Relaxed structures: WAlO4

Films of WAlO4 with (010) faces were cut to different thicknesses. Each has the bulk's composition, and bare surfaces. The in-plane lattice was held at the bulk's, and all atoms relaxed.

The (010) surface of WAlO4 (Cmmm), 6.6 Å film, relaxed in r2SCAN:
12
Lattice="2.8247 0 0 0 6.3334 0 0 0 19.1749" pbc="T T F"
O 0 0 6.383
W 1.412 0 7.719
O 1.412 1.964 7.859
O 1.412 4.369 7.859
Al 0 3.167 8.194
O 0 0 9.185
O 0 3.167 9.99
Al 0 0 10.981
O 1.412 1.203 11.315
O 1.412 5.131 11.315
W 1.412 3.167 11.456
O 0 3.167 12.792

The (010) surface of WAlO4 (Cmmm), 6.6 Å film, relaxed in PBEsol:
12
Lattice="2.8175 0 0 0 6.3462 0 0 0 19.1749" pbc="T T F"
O 0 0 6.381
W 1.409 0 7.717
O 1.409 1.966 7.853
O 1.409 4.38 7.853
Al 0 3.173 8.19
O 0 0 9.18
O 0 3.173 9.995
Al 0 0 10.985
O 1.409 1.207 11.322
O 1.409 5.139 11.322
W 1.409 3.173 11.458
O 0 3.173 12.794

The (010) surface of WAlO4 (Cmmm), 6.6 Å film, relaxed in r2SCAN+rVV10:
12
Lattice="2.8203 0 0 0 6.3225 0 0 0 19.1749" pbc="T T F"
O 0 0 6.384
W 1.41 0 7.721
O 1.41 1.961 7.862
O 1.41 4.362 7.862
Al 0 3.161 8.195
O 0 0 9.186
O 0 3.161 9.989
Al 0 0 10.98
O 1.41 1.201 11.312
O 1.41 5.122 11.312
W 1.41 3.161 11.454
O 0 3.161 12.791

The (010) surface of WAlO4 (Cmmm), 10.0 Å film, relaxed in r2SCAN:
18
Lattice="2.8247 0 0 0 6.3334 0 0 0 22.4992" pbc="T T F"
O 0 0 6.483
W 1.412 0 7.81
O 1.412 1.964 7.761
O 1.412 4.37 7.761
Al 0 3.167 8.035
O 0 0 9.251
O 0 3.167 9.807
Al 0 0 11.25
O 1.412 1.245 11.25
W 1.412 3.167 11.25
O 1.412 5.088 11.25
O 0 3.167 12.693
O 0 0 13.249
Al 0 3.167 14.464
W 1.412 0 14.69
O 1.412 1.964 14.738
O 1.412 4.37 14.738
O 0 0 16.016

The (010) surface of WAlO4 (Cmmm), 10.0 Å film, relaxed in PBEsol:
18
Lattice="2.8175 0 0 0 6.3462 0 0 0 22.4992" pbc="T T F"
O 0 0 6.481
W 1.409 0 7.803
O 1.409 1.967 7.752
O 1.409 4.379 7.752
Al 0 3.173 8.03
O 0 0 9.239
O 0 3.173 9.81
Al 0 0 11.25
O 1.409 1.247 11.25
W 1.409 3.173 11.25
O 1.409 5.099 11.25
O 0 3.173 12.69
O 0 0 13.261
Al 0 3.173 14.469
W 1.409 0 14.697
O 1.409 1.967 14.747
O 1.409 4.379 14.747
O 0 0 16.019

The (010) surface of WAlO4 (Cmmm), 10.0 Å film, relaxed in r2SCAN+rVV10:
18
Lattice="2.8203 0 0 0 6.3225 0 0 0 22.4992" pbc="T T F"
O 0 0 6.491
W 1.41 0 7.821
O 1.41 1.96 7.769
O 1.41 4.363 7.769
Al 0 3.161 8.04
O 0 0 9.263
O 0 3.161 9.808
Al 0 0 11.25
O 1.41 1.244 11.25
W 1.41 3.161 11.25
O 1.41 5.079 11.25
O 0 3.161 12.691
O 0 0 13.236
Al 0 3.161 14.459
W 1.41 0 14.679
O 1.41 1.96 14.73
O 1.41 4.363 14.73
O 0 0 16.008

The (010) surface of WAlO4 (Cmmm), 13.3 Å film, relaxed in r2SCAN:
24
Lattice="2.8247 0 0 0 6.3334 0 0 0 25.8234" pbc="T T F"
O 0 0 6.461
W 1.412 0 7.789
O 1.412 1.963 7.795
O 1.412 4.37 7.795
Al 0 3.167 8.096
O 0 0 9.228
O 0 3.167 9.87
Al 0 0 11.168
O 1.412 1.258 11.198
O 1.412 5.075 11.198
W 1.412 3.167 11.32
O 0 3.167 12.746
O 0 0 13.077
W 1.412 0 14.503
O 1.412 1.908 14.625
O 1.412 4.425 14.625
Al 0 3.167 14.656
O 0 0 15.954
O 0 3.167 16.596
Al 0 0 17.728
O 1.412 1.204 18.029
W 1.412 3.167 18.034
O 1.412 5.13 18.029
O 0 3.167 19.363

The (010) surface of WAlO4 (Cmmm), 13.3 Å film, relaxed in PBEsol:
24
Lattice="2.8175 0 0 0 6.3462 0 0 0 25.8234" pbc="T T F"
O 0 0 6.457
W 1.409 0 7.78
O 1.409 1.967 7.783
O 1.409 4.379 7.783
Al 0 3.173 8.087
O 0 0 9.214
O 0 3.173 9.871
Al 0 0 11.166
O 1.409 1.26 11.195
O 1.409 5.086 11.195
W 1.409 3.173 11.317
O 0 3.173 12.742
O 0 0 13.082
W 1.409 0 14.507
O 1.409 1.913 14.629
O 1.409 4.434 14.629
Al 0 3.173 14.658
O 0 0 15.953
O 0 3.173 16.609
Al 0 0 17.737
O 1.409 1.206 18.04
W 1.409 3.173 18.043
O 1.409 5.14 18.04
O 0 3.173 19.367

The (010) surface of WAlO4 (Cmmm), 13.3 Å film, relaxed in r2SCAN+rVV10:
24
Lattice="2.8203 0 0 0 6.3225 0 0 0 25.8234" pbc="T T F"
O 0 0 6.471
W 1.41 0 7.801
O 1.41 1.96 7.807
O 1.41 4.363 7.807
Al 0 3.161 8.105
O 0 0 9.24
O 0 3.161 9.877
Al 0 0 11.17
O 1.41 1.256 11.202
O 1.41 5.066 11.202
W 1.41 3.161 11.326
O 0 3.161 12.751
O 0 0 13.073
W 1.41 0 14.498
O 1.41 1.905 14.621
O 1.41 4.418 14.621
Al 0 3.161 14.654
O 0 0 15.947
O 0 3.161 16.583
Al 0 0 17.718
O 1.41 1.202 18.017
W 1.41 3.161 18.022
O 1.41 5.121 18.017
O 0 3.161 19.353
